Relaxed structures: Mn2FeCoN4

In Mn2FeCoN4, every N atom was replaced by C, O or P. Each began in the structure of Mn2FeCoN4, and the atoms and the lattice relaxed within its symmetry.

Mn2FeCoC4 (I-4), held on the lattice of Mn2FeCoN4, spin-polarized, relaxed in PBEsol:
{"group": "I-4", "cell": {"a": 4.179, "c": 8.465}, "sites": [["C", "8g", 0.2478, 0.2521, 0.1257], ["Co", "2a", 0, 0, 0], ["Fe", "2c", 0, 0.5, 0.25], ["Mn", "2b", 0, 0, 0.5], ["Mn", "2d", 0, 0.5, 0.75]]}
